Orthorhombic BaSrAu3Ge4As from first principles

This crystal was derived from Ba2Au3Sn4As (P-4m2) by replacing Sn by Al, then making a 1 + 1 superlattice of Ba and Sr (001) planes (on the ordered crystal's own axes), then replacing Al by Ge.

How was it computed?
r2SCAN: meta-GGA DFT (our DFT code), gave the structure
PBEsol: plane-wave DFT (our DFT code), relaxed for itself
SevenNet-0: machine-learned potential, relaxed for itself

Computing times, on virtual CPUs of a shared AMD EPYC server
Method | k-points | One run
r2SCAN (our DFT code) | 7×7×3 | 1.8 min on 1 CPU
r2SCAN (VASP) | 7×7×3 | not given
PBEsol (our DFT code) | 7×7×3 | 63 s on 1 CPU
r2SCAN+SOC (our DFT code) | 7×7×3 | 1.7 min on 2 CPUs
HSE06 (our DFT code) | 7×7×3 | 62 s on 6 CPUs
SevenNet-0 | n/a | under 1 s on 1 CPU
One run is the wall time to compute the 10-atom cell from scratch, at fixed geometry with those k-points, plus any analysis of its bands, orbitals and charges, which differs between methods.

The density of states is a broadened average over interpolated bands, and can be 20% or more from the value at the Fermi level itself.

Where are the atoms?
The crystal is orthorhombic, Pmm2 (No. 25), with a = 4.670 Å, b = 4.686 Å, c = 10.252 Å. Its sites are As 1d (1/2, 1/2, 0.9970); Ge 1d (1/2, 1/2, 0.5046), 1a (0, 0, 0.5043), 1c (1/2, 0, 0.1237), 1b (0, 1/2, 0.8729); Sr 1c (1/2, 0, 0.7501); Ba 1b (0, 1/2, 0.2499); Au 1a (0, 0, 0.9937), 1c (1/2, 0, 0.3792), 1b (0, 1/2, 0.6246).

What does the calculation predict?
Property | r2SCAN | PBEsol | SevenNet-0
Formation energy (eV/atom) | −0.475 | −0.505 | −0.477
Volume per atom (Å³) | 22.43 | 21.81 | 23.42
Bulk modulus (GPa) | n/a | 77 | 60
Density of states at E_F (states/eV per atom) | 0.37 | 0.37 | n/a
Highest phonon at Γ (cm⁻¹) | n/a | 194 | 167

It has no band gap in r2SCAN. It has none in HSE06 either.

What is known of its stability?
At 0 K, PBEsol finds no imaginary vibration at the zone centre, though SevenNet-0 finds it unstable, with imaginary vibration in a supercell of 40 atoms (down to 32i cm⁻¹).